Relaxed structures: TiRu

In TiRu, every Ru atom was replaced by Al or Ag. Each began in the structure of TiRu, and the atoms and the lattice relaxed within its symmetry.

TiRu (Pm-3m), relaxed in PBEsol (our DFT code):
{"group": "Pm-3m", "cell": {"a": 3.046}, "sites": [["Ru", "1b", 0.5, 0.5, 0.5], ["Ti", "1a", 0, 0, 0]]}

TiRu (Pm-3m), relaxed in AM05 (VASP):
{"group": "Pm-3m", "cell": {"a": 3.041}, "sites": [["Ru", "1b", 0.5, 0.5, 0.5], ["Ti", "1a", 0, 0, 0]]}

TiRu (Pm-3m), relaxed in r2SCAN-L (VASP):
{"group": "Pm-3m", "cell": {"a": 3.077}, "sites": [["Ru", "1b", 0.5, 0.5, 0.5], ["Ti", "1a", 0, 0, 0]]}

TiAl (Pm-3m), unstable to distortion according to a learned potential, relaxed in PBEsol (our DFT code):
{"group": "Pm-3m", "cell": {"a": 3.156}, "sites": [["Al", "1b", 0.5, 0.5, 0.5], ["Ti", "1a", 0, 0, 0]]}

TiAl (Pm-3m), unstable to distortion according to a learned potential, relaxed in AM05 (VASP):
{"group": "Pm-3m", "cell": {"a": 3.157}, "sites": [["Al", "1b", 0.5, 0.5, 0.5], ["Ti", "1a", 0, 0, 0]]}

TiAl (Pm-3m), unstable to distortion according to a learned potential, relaxed in r2SCAN-L (VASP):
{"group": "Pm-3m", "cell": {"a": 3.163}, "sites": [["Al", "1b", 0.5, 0.5, 0.5], ["Ti", "1a", 0, 0, 0]]}

TiAl (Pm-3m), unstable to distortion according to a learned potential, relaxed in HSE06 (our DFT code):
{"group": "Pm-3m", "cell": {"a": 3.163}, "sites": [["Al", "1b", 0.5, 0.5, 0.5], ["Ti", "1a", 0, 0, 0]]}

TiAg (Pm-3m), spin-polarized, unstable to distortion according to a learned potential, relaxed in AM05 (VASP):
{"group": "Pm-3m", "cell": {"a": 3.232}, "sites": [["Ag", "1b", 0.5, 0.5, 0.5], ["Ti", "1a", 0, 0, 0]]}

TiAg (Pm-3m), held on the lattice of TiRu, spin-polarized, relaxed in PBEsol (our DFT code):
{"group": "Pm-3m", "cell": {"a": 3.046}, "sites": [["Ag", "1b", 0.5, 0.5, 0.5], ["Ti", "1a", 0, 0, 0]]}

TiAg (Pm-3m), held on the lattice of TiRu, spin-polarized, relaxed in AM05 (VASP):
{"group": "Pm-3m", "cell": {"a": 3.041}, "sites": [["Ag", "1b", 0.5, 0.5, 0.5], ["Ti", "1a", 0, 0, 0]]}

TiAg (Pm-3m), held on the lattice of TiRu, spin-polarized, relaxed in r2SCAN (VASP):
{"group": "Pm-3m", "cell": {"a": 3.07}, "sites": [["Ag", "1b", 0.5, 0.5, 0.5], ["Ti", "1a", 0, 0, 0]]}

TiAg (Pm-3m), held on the lattice of TiRu, spin-polarized, relaxed in r2SCAN-L (VASP):
{"group": "Pm-3m", "cell": {"a": 3.077}, "sites": [["Ag", "1b", 0.5, 0.5, 0.5], ["Ti", "1a", 0, 0, 0]]}

TiAg (Pm-3m), held on the lattice of TiRu, spin-polarized, relaxed in HSE06 (our DFT code):
{"group": "Pm-3m", "cell": {"a": 3.056}, "sites": [["Ag", "1b", 0.5, 0.5, 0.5], ["Ti", "1a", 0, 0, 0]]}
